Relaxed structures: Ti2ZrCN2

In Ti2ZrCN2, one N atom in 10 (next to 2 Ti and 4 Zr) was replaced by B, P or S. All runs used one cell of 30 atoms, in which the atoms and the lattice relaxed.

Ti2ZrCN2 (I4mm), relaxed in PBEsol (VASP):
{"group": "I4mm", "cell": {"a": 3.088, "c": 13.199}, "sites": [["C", "2a", 0, 0, 0.8283], ["N", "2a", 0, 0, 0.1703], ["N", "2a", 0, 0, 0.5023], ["Ti", "2a", 0, 0, 0.3271], ["Ti", "2a", 0, 0, 0.673], ["Zr", "2a", 0, 0, 0.9991]]}

B substituting for N (next to 2 Ti and 4 Zr) in Ti2ZrCN2 (I4mm), 1 in 10, relaxed in r2SCAN (VASP):
{"group": "I4", "cell": {"a": 7.007, "c": 13.302}, "sites": [["B", "2a", 0, 0, 0.6984], ["C", "2a", 0, 0, 0.3718], ["C", "8c", 0.1008, 0.6981, 0.8725], ["N", "2a", 0, 0, 0.0301], ["N", "8c", 0.1008, 0.697, 0.5288], ["N", "8c", 0.1018, 0.7028, 0.1974], ["Ti", "2a", 0, 0, 0.5316], ["Ti", "2a", 0, 0, 0.8709], ["Ti", "8c", 0.0987, 0.7008, 0.0261], ["Ti", "8c", 0.0991, 0.701, 0.3739], ["Zr", "2a", 0, 0, 0.2014], ["Zr", "8c", 0.1004, 0.6956, 0.7002]]}

B substituting for N (next to 2 Ti and 4 Zr) in Ti2ZrCN2 (I4mm), 1 in 10, relaxed in PBEsol (VASP):
{"group": "I4", "cell": {"a": 6.954, "c": 13.185}, "sites": [["B", "2a", 0, 0, 0.6988], ["C", "2a", 0, 0, 0.3717], ["C", "8c", 0.1007, 0.6984, 0.8724], ["N", "2a", 0, 0, 0.0299], ["N", "8c", 0.1008, 0.6977, 0.5286], ["N", "8c", 0.1021, 0.7023, 0.198], ["Ti", "2a", 0, 0, 0.531], ["Ti", "2a", 0, 0, 0.8716], ["Ti", "8c", 0.0994, 0.7007, 0.3733], ["Ti", "8c", 0.0995, 0.7002, 0.0271], ["Zr", "2a", 0, 0, 0.2007], ["Zr", "8c", 0.1009, 0.6947, 0.6997]]}

P substituting for N (next to 2 Ti and 4 Zr) in Ti2ZrCN2 (I4mm), 1 in 10, relaxed in r2SCAN (VASP):
{"group": "I4", "cell": {"a": 7.077, "c": 13.409}, "sites": [["C", "2a", 0, 0, 0.3699], ["C", "8c", 0.101, 0.6978, 0.8725], ["N", "2a", 0, 0, 0.0312], ["N", "8c", 0.101, 0.6964, 0.5286], ["N", "8c", 0.1049, 0.7044, 0.1972], ["P", "2a", 0, 0, 0.6998], ["Ti", "2a", 0, 0, 0.522], ["Ti", "2a", 0, 0, 0.8788], ["Ti", "8c", 0.0996, 0.7006, 0.3746], ["Ti", "8c", 0.1029, 0.6976, 0.0249], ["Zr", "2a", 0, 0, 0.2002], ["Zr", "8c", 0.1073, 0.6823, 0.7018]]}

P substituting for N (next to 2 Ti and 4 Zr) in Ti2ZrCN2 (I4mm), 1 in 10, relaxed in PBEsol (VASP):
{"group": "I4", "cell": {"a": 7.023, "c": 13.285}, "sites": [["C", "2a", 0, 0, 0.3699], ["C", "8c", 0.1008, 0.6981, 0.8724], ["N", "2a", 0, 0, 0.0312], ["N", "8c", 0.1008, 0.6971, 0.5284], ["N", "8c", 0.1059, 0.7042, 0.1977], ["P", "2a", 0, 0, 0.7005], ["Ti", "2a", 0, 0, 0.5225], ["Ti", "2a", 0, 0, 0.879], ["Ti", "8c", 0.1001, 0.7005, 0.3739], ["Ti", "8c", 0.103, 0.6978, 0.026], ["Zr", "2a", 0, 0, 0.1997], ["Zr", "8c", 0.107, 0.6816, 0.7008]]}

S substituting for N (next to 2 Ti and 4 Zr) in Ti2ZrCN2 (I4mm), 1 in 10, relaxed in r2SCAN (VASP):
{"group": "I4", "cell": {"a": 7.067, "c": 13.412}, "sites": [["C", "2a", 0, 0, 0.9687], ["C", "8c", 0.1002, 0.6995, 0.4722], ["N", "2a", 0, 0, 0.6309], ["N", "8c", 0.1004, 0.6991, 0.1296], ["N", "8c", 0.1059, 0.7019, 0.7973], ["S", "2a", 0, 0, 0.2986], ["Ti", "2a", 0, 0, 0.1179], ["Ti", "2a", 0, 0, 0.4817], ["Ti", "8c", 0.101, 0.7001, 0.9737], ["Ti", "8c", 0.1101, 0.6941, 0.625], ["Zr", "2a", 0, 0, 0.7986], ["Zr", "8c", 0.1105, 0.6797, 0.3031]]}

S substituting for N (next to 2 Ti and 4 Zr) in Ti2ZrCN2 (I4mm), 1 in 10, relaxed in PBEsol (VASP):
{"group": "I4", "cell": {"a": 7.012, "c": 13.285}, "sites": [["C", "2a", 0, 0, 0.369], ["C", "8c", 0.1001, 0.6994, 0.8722], ["N", "2a", 0, 0, 0.0309], ["N", "8c", 0.1003, 0.6991, 0.5292], ["N", "8c", 0.1064, 0.7021, 0.1978], ["S", "2a", 0, 0, 0.6995], ["Ti", "2a", 0, 0, 0.5191], ["Ti", "2a", 0, 0, 0.881], ["Ti", "8c", 0.1011, 0.7001, 0.3733], ["Ti", "8c", 0.1076, 0.6954, 0.0262], ["Zr", "2a", 0, 0, 0.1987], ["Zr", "8c", 0.1094, 0.68, 0.7018]]}
